Relaxed structures: Al2PAs

Films of Al2PAs with (11-20) faces were cut to different thicknesses. Each has the bulk's composition, and bare surfaces. Indices refer to the conventional cell of the ordered crystal (R3m). On the cubic axes of the simpler crystal in which P and As aren't told apart, (11-20) is of the type {110}. The in-plane lattice was held at the bulk's, and all atoms relaxed.

The (11-20) surface of Al2PAs (R3m), 17.8 Å film, relaxed in PBEsol (GPAW):
36
Lattice="6.8339 0 0 -2.277 6.4419 0 0 0 28.7789" pbc="T T F"
As -1.221 5.715 6.165
P 3.344 2.448 6.42
Al 5.385 3.431 6.935
Al 3.128 0.206 7.04
Al 4.582 6.367 8.313
Al 2.391 3.194 8.448
As 0.077 2.366 8.461
P 2.339 5.588 8.526
Al 5.699 3.167 10.447
As -1.099 5.617 10.374
P 3.454 2.385 10.457
Al 1.235 6.426 10.489
As 0.059 2.385 12.42
Al 2.376 3.201 12.423
P 2.329 5.596 12.437
Al 4.568 6.389 12.388
P 3.461 2.379 14.389
Al 5.695 3.174 14.389
As -1.088 5.611 14.389
Al 1.232 6.427 14.389
P 2.329 5.596 16.342
As 0.059 2.385 16.359
Al 2.376 3.201 16.356
Al 4.568 6.389 16.391
P 3.454 2.385 18.322
Al 5.699 3.167 18.332
Al 1.235 6.426 18.29
As -1.099 5.617 18.404
As 0.077 2.366 20.318
Al 2.391 3.194 20.331
P 2.339 5.588 20.253
Al 4.582 6.367 20.466
Al 3.128 0.206 21.739
Al 5.385 3.431 21.843
P 3.344 2.448 22.359
As -1.221 5.715 22.614
